Relaxed structures: ZrGeO4

In ZrGeO4, one Zr atom in 4 was replaced by Ni or Pt. All runs used one cell of 24 atoms, in which the atoms and the lattice relaxed.

Ni substituting for Zr in ZrGeO4 (I41/a), 1 in 4, relaxed in HSE06:
24
Lattice="2.344 2.3945 5.3328 -2.344 -2.3945 5.3328 4.8059 -4.9071 0" pbc="T T T"
O 3.746 -3.25 0.859
O 1.158 -1.46 0.962
Zr 0.029 -2.424 2.688
Ge 2.432 -4.878 2.752
O 3.369 -3.471 3.424
O 1.553 -1.284 3.575
O 0.964 -3.55 4.434
O -0.905 -1.298 4.434
O 5.628 -3.798 4.608
O 3.925 -1.168 4.608
Zr 7.016 -2.588 5.298
Zr 2.537 -2.378 5.298
Ge 0.084 -4.698 5.419
Ge -0.025 -0.15 5.419
O 3.463 -4.11 6.192
O 1.245 -0.993 6.295
O 1.327 -3.367 7.123
O -1.268 -1.481 7.123
O 6.025 -3.351 7.159
O 3.528 -1.615 7.159
Ni 2.432 -4.878 7.498
Ge 0.029 -2.424 7.995
O 3.839 -3.89 8.757
O 0.85 -1.169 8.908

Ni substituting for Zr in ZrGeO4 (I41/a), 1 in 4, relaxed in PBEsol:
24
Lattice="2.3388 2.3836 5.3086 -2.3388 -2.3836 5.3086 4.8548 -4.9429 0" pbc="T T T"
O 3.776 -3.313 0.857
O 1.157 -1.447 0.974
Ge 2.472 -4.899 2.742
Zr 0.044 -2.428 2.684
O 3.409 -3.472 3.422
O 1.57 -1.303 3.572
O 1.005 -3.558 4.394
O -0.916 -1.297 4.394
O 5.669 -3.876 4.566
O 3.952 -1.155 4.566
Zr 7.043 -2.641 5.265
Zr 2.578 -2.389 5.265
Ge 0.133 -4.684 5.442
Ge -0.044 -0.171 5.442
O 3.506 -4.102 6.166
O 1.27 -1.024 6.282
O 1.326 -3.408 7.048
O -1.237 -1.447 7.048
O 6.069 -3.402 7.122
O 3.552 -1.628 7.122
Ni 2.472 -4.899 7.481
Ge 0.044 -2.428 7.944
O 3.873 -3.942 8.731
O 0.858 -1.169 8.88

Ni substituting for Zr in ZrGeO4 (I41/a), 1 in 4, relaxed in r2SCAN:
24
Lattice="2.3547 2.4026 5.3426 -2.3547 -2.4026 5.3426 4.8201 -4.9161 0" pbc="T T T"
O 3.743 -3.263 0.86
O 1.157 -1.472 0.959
Zr 0.028 -2.43 2.694
Ge 2.438 -4.888 2.756
O 3.367 -3.482 3.445
O 1.56 -1.287 3.583
O 0.959 -3.557 4.444
O -0.904 -1.303 4.444
O 5.642 -3.801 4.603
O 3.943 -1.171 4.603
Zr 7.041 -2.583 5.31
Zr 2.544 -2.388 5.31
Ge 0.079 -4.716 5.424
Ge -0.024 -0.145 5.424
O 3.487 -4.111 6.202
O 1.253 -0.986 6.301
O 1.327 -3.362 7.133
O -1.272 -1.499 7.133
O 6.045 -3.353 7.173
O 3.54 -1.619 7.173
Ni 2.438 -4.888 7.525
Ge 0.028 -2.43 8.011
O 3.863 -3.892 8.787
O 0.85 -1.171 8.925

Ni substituting for Zr in ZrGeO4 (I41/a), 1 in 4, relaxed in r2SCAN+rVV10:
24
Lattice="2.3491 2.3976 5.3192 -2.3491 -2.3976 5.3192 4.8107 -4.9078 0" pbc="T T T"
O 3.737 -3.259 0.86
O 1.156 -1.469 0.957
Ge 2.433 -4.88 2.749
Zr 0.028 -2.426 2.68
O 3.362 -3.47 3.431
O 1.554 -1.284 3.573
O 0.963 -3.559 4.418
O -0.907 -1.293 4.418
O 5.631 -3.794 4.573
O 3.934 -1.17 4.573
Zr 7.026 -2.577 5.287
Zr 2.539 -2.387 5.287
Ge 0.08 -4.71 5.401
Ge -0.024 -0.141 5.401
O 3.479 -4.103 6.179
O 1.249 -0.985 6.277
O 1.326 -3.357 7.102
O 6.028 -3.349 7.137
O 3.537 -1.615 7.137
O -1.27 -1.495 7.102
Ni 2.433 -4.88 7.5
Ge 0.028 -2.426 7.978
O 3.854 -3.892 8.75
O 0.851 -1.17 8.892

Pt substituting for Zr in ZrGeO4 (I41/a), 1 in 4, relaxed in HSE06:
24
Lattice="2.36 2.4157 5.3723 -2.36 -2.4157 5.3723 4.8329 -4.9447 0" pbc="T T T"
O 3.7 -3.317 0.829
O 1.135 -1.526 0.943
Zr 0.028 -2.444 2.691
Ge 2.388 -0.028 2.747
Ge 2.445 -4.916 2.767
O 3.377 -3.517 3.485
O 1.548 -1.316 3.599
O 0.954 -3.586 4.483
O -0.898 -1.302 4.483
O 5.722 -3.822 4.62
O 3.887 -1.179 4.62
Ge 0.043 -4.759 5.412
Zr 7.097 -2.609 5.351
Zr 2.512 -2.392 5.351
Ge 0.014 -0.129 5.412
O 3.549 -4.1 6.201
O 1.281 -0.946 6.316
O 6.074 -3.358 7.23
O 1.287 -3.325 7.183
O -1.23 -1.563 7.183
O 3.536 -1.643 7.23
Pt 2.445 -4.916 7.598
O 3.872 -3.9 8.858
O 0.868 -1.157 8.971

Pt substituting for Zr in ZrGeO4 (I41/a), 1 in 4, relaxed in PBEsol:
24
Lattice="2.3622 2.4163 5.3492 -2.3622 -2.4163 5.3492 4.8543 -4.9623 0" pbc="T T T"
O 3.706 -3.351 0.832
O 1.131 -1.514 0.954
Zr 0.032 -2.449 2.68
Ge 2.395 -0.032 2.746
Ge 2.46 -4.93 2.767
O 3.402 -3.511 3.488
O 1.547 -1.331 3.6
O 0.983 -3.598 4.441
O -0.918 -1.3 4.441
O 5.753 -3.864 4.573
O 3.891 -1.163 4.573
Zr 7.11 -2.627 5.328
Zr 2.534 -2.4 5.328
Ge 0.054 -4.754 5.403
Ge 0.011 -0.143 5.403
O 3.576 -4.093 6.181
O 1.296 -0.967 6.304
O 1.282 -3.35 7.125
O -1.217 -1.547 7.125
O 6.097 -3.38 7.19
O 3.546 -1.647 7.19
Pt 2.46 -4.93 7.574
O 3.88 -3.933 8.837
O 0.88 -1.15 8.949

Pt substituting for Zr in ZrGeO4 (I41/a), 1 in 4, relaxed in r2SCAN:
24
Lattice="2.3679 2.4222 5.3842 -2.3679 -2.4222 5.3842 4.8495 -4.9584 0" pbc="T T T"
O 3.704 -3.33 0.831
O 1.137 -1.533 0.943
Zr 0.028 -2.451 2.698
Ge 2.453 -4.93 2.774
Ge 2.396 -0.028 2.751
O 3.379 -3.53 3.505
O 1.558 -1.319 3.607
O 0.953 -3.594 4.492
O -0.897 -1.307 4.492
O 5.733 -3.831 4.623
O 3.909 -1.184 4.623
Ge 0.042 -4.772 5.423
Zr 7.119 -2.615 5.363
Zr 2.523 -2.401 5.363
Ge 0.015 -0.129 5.423
O 3.57 -4.107 6.216
O 1.288 -0.946 6.327
O 6.094 -3.365 7.248
O 1.289 -3.327 7.191
O 3.548 -1.65 7.248
O -1.232 -1.574 7.191
Pt 2.453 -4.93 7.624
O 3.896 -3.908 8.89
O 0.867 -1.16 8.991

Pt substituting for Zr in ZrGeO4 (I41/a), 1 in 4, relaxed in r2SCAN+rVV10:
24
Lattice="2.3641 2.4197 5.3596 -2.3641 -2.4197 5.3596 4.8364 -4.948 0" pbc="T T T"
O 3.693 -3.324 0.83
O 1.135 -1.53 0.943
Zr 0.027 -2.447 2.685
Ge 2.391 -0.027 2.745
Ge 2.445 -4.921 2.767
O 3.372 -3.52 3.494
O 1.551 -1.317 3.597
O 0.954 -3.592 4.465
O -0.9 -1.301 4.465
O 5.72 -3.824 4.59
O 3.899 -1.178 4.59
Zr 7.101 -2.605 5.34
Zr 2.518 -2.397 5.34
Ge 0.039 -4.765 5.396
Ge 0.015 -0.128 5.396
O 3.562 -4.098 6.19
O 1.284 -0.944 6.303
O 6.077 -3.356 7.21
O 1.284 -3.321 7.157
O -1.23 -1.573 7.157
O 3.542 -1.646 7.21
Pt 2.445 -4.921 7.593
O 3.883 -3.902 8.853
O 0.867 -1.157 8.956
